Relaxed structures: Mn5CdSe

In Mn5CdSe, every Se atom was replaced by S or Te. Each began in the structure of Mn5CdSe, and the atoms and the lattice relaxed within its symmetry.

Mn5CdS (P4/mmm), held on the lattice of Mn5CdSe, spin-polarized, relaxed in PBEsol (VASP):
{"group": "P4/mmm", "cell": {"a": 3.82, "c": 6.82}, "sites": [["Cd", "1c", 0.5, 0.5, 0], ["Mn", "1a", 0, 0, 0], ["Mn", "4i", 0, 0.5, 0.2991], ["S", "1b", 0, 0, 0.5]]}
